Relaxed structures: PdPtAgGa

Biaxial strain was applied to PdPtAgGa in the (001) plane. Positive strain is tensile. The atoms and the rest of the lattice relaxed, so that the only stress is the imposed one.

PdPtAgGa (I4/mmm), relaxed in r2SCAN+D3(BJ)+SOC (our DFT code):
{"group": "I4/mmm", "cell": {"a": 4.099, "c": 14.28}, "sites": [["Ag", "4c", 0, 0.5, 0], ["Ga", "4d", 0, 0.5, 0.25], ["Pd", "4e", 0, 0, 0.1376], ["Pt", "4e", 0, 0, 0.3579]]}

PdPtAgGa (I4/mmm), relaxed in HISS (our DFT code):
{"group": "I4/mmm", "cell": {"a": 4.138, "c": 14.29}, "sites": [["Ag", "4c", 0, 0.5, 0], ["Ga", "4d", 0, 0.5, 0.25], ["Pd", "4e", 0, 0, 0.1396], ["Pt", "4e", 0, 0, 0.3557]]}

PdPtAgGa (I4/mmm), relaxed in rev-vdW-DF2 (CP2K):
{"group": "I4/mmm", "cell": {"a": 4.154, "c": 14.448}, "sites": [["Ag", "4c", 0, 0.5, 0], ["Ga", "4d", 0, 0.5, 0.25], ["Pd", "4e", 0, 0, 0.1376], ["Pt", "4e", 0, 0, 0.3579]]}

PdPtAgGa (I4/mmm), -2% biaxial strain in the (001) plane, relaxed in r2SCAN (our DFT code):
{"group": "I4/mmm", "cell": {"a": 4.043, "c": 14.794}, "sites": [["Ag", "4c", 0, 0.5, 0], ["Ga", "4d", 0, 0.5, 0.25], ["Pd", "4e", 0, 0, 0.1374], ["Pt", "4e", 0, 0, 0.3573]]}

PdPtAgGa (I4/mmm), -2% biaxial strain in the (001) plane, relaxed in PBEsol (our DFT code):
{"group": "I4/mmm", "cell": {"a": 4.016, "c": 14.669}, "sites": [["Ag", "4c", 0, 0.5, 0], ["Ga", "4d", 0, 0.5, 0.25], ["Pd", "4e", 0, 0, 0.1369], ["Pt", "4e", 0, 0, 0.3594]]}

PdPtAgGa (I4/mmm), -2% biaxial strain in the (001) plane, relaxed in r2SCAN+D3(BJ)+SOC (our DFT code):
{"group": "I4/mmm", "cell": {"a": 4.017, "c": 14.694}, "sites": [["Ag", "4c", 0, 0.5, 0], ["Ga", "4d", 0, 0.5, 0.25], ["Pd", "4e", 0, 0, 0.1369], ["Pt", "4e", 0, 0, 0.3583]]}

PdPtAgGa (I4/mmm), -2% biaxial strain in the (001) plane, relaxed in HSE06 (our DFT code):
{"group": "I4/mmm", "cell": {"a": 4.061, "c": 14.764}, "sites": [["Ag", "4c", 0, 0.5, 0], ["Ga", "4d", 0, 0.5, 0.25], ["Pd", "4e", 0, 0, 0.139], ["Pt", "4e", 0, 0, 0.3567]]}

PdPtAgGa (I4/mmm), -1% biaxial strain in the (001) plane, relaxed in r2SCAN (our DFT code):
{"group": "I4/mmm", "cell": {"a": 4.084, "c": 14.582}, "sites": [["Ag", "4c", 0, 0.5, 0], ["Ga", "4d", 0, 0.5, 0.25], ["Pd", "4e", 0, 0, 0.1378], ["Pt", "4e", 0, 0, 0.3571]]}

PdPtAgGa (I4/mmm), -1% biaxial strain in the (001) plane, relaxed in PBEsol (our DFT code):
{"group": "I4/mmm", "cell": {"a": 4.057, "c": 14.458}, "sites": [["Ag", "4c", 0, 0.5, 0], ["Ga", "4d", 0, 0.5, 0.25], ["Pd", "4e", 0, 0, 0.1373], ["Pt", "4e", 0, 0, 0.3591]]}

PdPtAgGa (I4/mmm), -1% biaxial strain in the (001) plane, relaxed in r2SCAN+D3(BJ)+SOC (our DFT code):
{"group": "I4/mmm", "cell": {"a": 4.058, "c": 14.482}, "sites": [["Ag", "4c", 0, 0.5, 0], ["Ga", "4d", 0, 0.5, 0.25], ["Pd", "4e", 0, 0, 0.1373], ["Pt", "4e", 0, 0, 0.3581]]}

PdPtAgGa (I4/mmm), -1% biaxial strain in the (001) plane, relaxed in HSE06 (our DFT code):
{"group": "I4/mmm", "cell": {"a": 4.102, "c": 14.561}, "sites": [["Ag", "4c", 0, 0.5, 0], ["Ga", "4d", 0, 0.5, 0.25], ["Pd", "4e", 0, 0, 0.1392], ["Pt", "4e", 0, 0, 0.3565]]}

PdPtAgGa (I4/mmm), +1% biaxial strain in the (001) plane, relaxed in r2SCAN (our DFT code):
{"group": "I4/mmm", "cell": {"a": 4.167, "c": 14.186}, "sites": [["Ag", "4c", 0, 0.5, 0], ["Ga", "4d", 0, 0.5, 0.25], ["Pd", "4e", 0, 0, 0.1382], ["Pt", "4e", 0, 0, 0.3568]]}

PdPtAgGa (I4/mmm), +1% biaxial strain in the (001) plane, relaxed in PBEsol (our DFT code):
{"group": "I4/mmm", "cell": {"a": 4.139, "c": 14.061}, "sites": [["Ag", "4c", 0, 0.5, 0], ["Ga", "4d", 0, 0.5, 0.25], ["Pd", "4e", 0, 0, 0.1378], ["Pt", "4e", 0, 0, 0.3588]]}

PdPtAgGa (I4/mmm), +1% biaxial strain in the (001) plane, relaxed in r2SCAN+D3(BJ)+SOC (our DFT code):
{"group": "I4/mmm", "cell": {"a": 4.14, "c": 14.081}, "sites": [["Ag", "4c", 0, 0.5, 0], ["Ga", "4d", 0, 0.5, 0.25], ["Pd", "4e", 0, 0, 0.1378], ["Pt", "4e", 0, 0, 0.3578]]}

PdPtAgGa (I4/mmm), +1% biaxial strain in the (001) plane, relaxed in HSE06 (our DFT code):
{"group": "I4/mmm", "cell": {"a": 4.185, "c": 14.138}, "sites": [["Ag", "4c", 0, 0.5, 0], ["Ga", "4d", 0, 0.5, 0.25], ["Pd", "4e", 0, 0, 0.1393], ["Pt", "4e", 0, 0, 0.3564]]}

PdPtAgGa (I4/mmm), +2% biaxial strain in the (001) plane, relaxed in r2SCAN (our DFT code):
{"group": "I4/mmm", "cell": {"a": 4.208, "c": 13.98}, "sites": [["Ag", "4c", 0, 0.5, 0], ["Ga", "4d", 0, 0.5, 0.25], ["Pd", "4e", 0, 0, 0.1382], ["Pt", "4e", 0, 0, 0.3567]]}

PdPtAgGa (I4/mmm), +2% biaxial strain in the (001) plane, relaxed in PBEsol (our DFT code):
{"group": "I4/mmm", "cell": {"a": 4.18, "c": 13.858}, "sites": [["Ag", "4c", 0, 0.5, 0], ["Ga", "4d", 0, 0.5, 0.25], ["Pd", "4e", 0, 0, 0.1378], ["Pt", "4e", 0, 0, 0.3587]]}

PdPtAgGa (I4/mmm), +2% biaxial strain in the (001) plane, relaxed in r2SCAN+D3(BJ)+SOC (our DFT code):
{"group": "I4/mmm", "cell": {"a": 4.181, "c": 13.876}, "sites": [["Ag", "4c", 0, 0.5, 0], ["Ga", "4d", 0, 0.5, 0.25], ["Pd", "4e", 0, 0, 0.1377], ["Pt", "4e", 0, 0, 0.3577]]}

PdPtAgGa (I4/mmm), +2% biaxial strain in the (001) plane, relaxed in HSE06 (our DFT code):
{"group": "I4/mmm", "cell": {"a": 4.227, "c": 13.959}, "sites": [["Ag", "4c", 0, 0.5, 0], ["Ga", "4d", 0, 0.5, 0.25], ["Pd", "4e", 0, 0, 0.1393], ["Pt", "4e", 0, 0, 0.3563]]}

PdPtAgGa (I4/mmm), +2% biaxial strain in the (001) plane, relaxed in HISS (our DFT code):
{"group": "I4/mmm", "cell": {"a": 4.221, "c": 13.923}, "sites": [["Ag", "4c", 0, 0.5, 0], ["Ga", "4d", 0, 0.5, 0.25], ["Pd", "4e", 0, 0, 0.1397], ["Pt", "4e", 0, 0, 0.3555]]}

PdPtAgGa (I4/mmm), +2% biaxial strain in the (001) plane, relaxed in rev-vdW-DF2 (CP2K):
{"group": "I4/mmm", "cell": {"a": 4.237, "c": 14.047}, "sites": [["Ag", "4c", 0, 0.5, 0], ["Ga", "4d", 0, 0.5, 0.25], ["Pd", "4e", 0, 0, 0.1379], ["Pt", "4e", 0, 0, 0.3575]]}

PdPtAgGa (I4/mmm), +2% biaxial strain in the (001) plane, other dimensions held, relaxed in r2SCAN (our DFT code):
{"group": "I4/mmm", "cell": {"a": 4.208, "c": 14.383}, "sites": [["Ag", "4c", 0, 0.5, 0], ["Ga", "4d", 0, 0.5, 0.25], ["Pd", "4e", 0, 0, 0.1389], ["Pt", "4e", 0, 0, 0.3552]]}

PdPtAgGa (I4/mmm), +2% biaxial strain in the (001) plane, other dimensions held, relaxed in PBEsol (our DFT code):
{"group": "I4/mmm", "cell": {"a": 4.18, "c": 14.255}, "sites": [["Ag", "4c", 0, 0.5, 0], ["Ga", "4d", 0, 0.5, 0.25], ["Pd", "4e", 0, 0, 0.1385], ["Pt", "4e", 0, 0, 0.3575]]}

PdPtAgGa (I4/mmm), +2% biaxial strain in the (001) plane, other dimensions held, relaxed in r2SCAN+D3(BJ)+SOC (our DFT code):
{"group": "I4/mmm", "cell": {"a": 4.181, "c": 14.28}, "sites": [["Ag", "4c", 0, 0.5, 0], ["Ga", "4d", 0, 0.5, 0.25], ["Pd", "4e", 0, 0, 0.1384], ["Pt", "4e", 0, 0, 0.3564]]}

PdPtAgGa (I4/mmm), +2% biaxial strain in the (001) plane, other dimensions held, relaxed in HSE06 (our DFT code):
{"group": "I4/mmm", "cell": {"a": 4.227, "c": 14.343}, "sites": [["Ag", "4c", 0, 0.5, 0], ["Ga", "4d", 0, 0.5, 0.25], ["Pd", "4e", 0, 0, 0.1402], ["Pt", "4e", 0, 0, 0.3547]]}
